Relaxed structures: VNi14Si

One point defect at a time was put into VNi14Si: Ni vacancy (site 2 of 5); Ni vacancy (site 4 of 5). The perfect cell has 32 atoms. Its lattice was held, and the atoms relaxed.

VNi14Si (P4/mmm), spin-polarized, relaxed in r2SCAN (doubtful):
{"group": "P4/mmm", "cell": {"a": 4.94, "c": 6.942}, "sites": [["Ni", "1b", 0, 0, 0.5], ["Ni", "1d", 0.5, 0.5, 0.5], ["Ni", "2e", 0, 0.5, 0.5], ["Ni", "2f", 0, 0.5, 0], ["Ni", "8r", 0.2514, 0.2514, 0.2489], ["Si", "1c", 0.5, 0.5, 0], ["V", "1a", 0, 0, 0]]}

VNi14Si (P4/mmm), spin-polarized, relaxed in PBEsol:
{"group": "P4/mmm", "cell": {"a": 4.916, "c": 6.921}, "sites": [["Ni", "1b", 0, 0, 0.5], ["Ni", "1d", 0.5, 0.5, 0.5], ["Ni", "2e", 0, 0.5, 0.5], ["Ni", "2f", 0, 0.5, 0], ["Ni", "8r", 0.251, 0.251, 0.248], ["Si", "1c", 0.5, 0.5, 0], ["V", "1a", 0, 0, 0]]}

A neutral Ni vacancy (site 2 of 5) in VNi14Si (P4/mmm), 32-atom cell, spin-polarized, relaxed in r2SCAN (doubtful):
{"group": "I4/mmm", "cell": {"a": 6.987, "c": 13.884}, "sites": [["Ni", "2a", 0, 0, 0], ["Ni", "4c", 0, 0.5, 0], ["Ni", "8f", 0.25, 0.25, 0.25], ["Ni", "8h", 0.2499, 0.2499, 0.5], ["Ni", "16n", 0, 0.2465, 0.377], ["Ni", "16n", 0, 0.2493, 0.1261], ["Si", "4e", 0, 0, 0.251], ["V", "4d", 0, 0.5, 0.25]]}

A neutral Ni vacancy (site 2 of 5) in VNi14Si (P4/mmm), 32-atom cell, spin-polarized, relaxed in PBEsol:
{"group": "I4/mmm", "cell": {"a": 6.953, "c": 13.842}, "sites": [["Ni", "2a", 0, 0, 0], ["Ni", "4c", 0, 0.5, 0], ["Ni", "8f", 0.25, 0.25, 0.25], ["Ni", "8h", 0.2491, 0.2491, 0], ["Ni", "16n", 0, 0.2468, 0.3767], ["Ni", "16n", 0, 0.2498, 0.1263], ["Si", "4e", 0, 0, 0.2511], ["V", "4d", 0, 0.5, 0.25]]}

A neutral Ni vacancy (site 4 of 5) in VNi14Si (P4/mmm), 32-atom cell, spin-polarized, relaxed in r2SCAN (doubtful):
{"group": "Fmmm", "cell": {"a": 9.881, "b": 9.881, "c": 13.884}, "sites": [["Ni", "4b", 0, 0, 0.5], ["Ni", "8c", 0, 0.25, 0.25], ["Ni", "8d", 0.25, 0, 0.25], ["Ni", "8e", 0.25, 0.25, 0], ["Ni", "8f", 0.25, 0.25, 0.25], ["Ni", "8i", 0, 0, 0.2497], ["Ni", "32p", 0.1212, 0.1246, 0.1226], ["Ni", "32p", 0.1244, 0.1251, 0.376], ["Si", "8h", 0, 0.2468, 0], ["V", "8g", 0.2412, 0, 0]]}

A neutral Ni vacancy (site 4 of 5) in VNi14Si (P4/mmm), 32-atom cell, spin-polarized, relaxed in PBEsol:
{"group": "Fmmm", "cell": {"a": 9.832, "b": 9.832, "c": 13.842}, "sites": [["Ni", "4b", 0, 0, 0.5], ["Ni", "8c", 0, 0.25, 0.25], ["Ni", "8d", 0.25, 0, 0.25], ["Ni", "8e", 0.25, 0.25, 0], ["Ni", "8f", 0.25, 0.25, 0.25], ["Ni", "8i", 0, 0, 0.2497], ["Ni", "32p", 0.1222, 0.1242, 0.1221], ["Ni", "32p", 0.1252, 0.1256, 0.3763], ["Si", "8h", 0, 0.2468, 0], ["V", "8g", 0.2421, 0, 0]]}
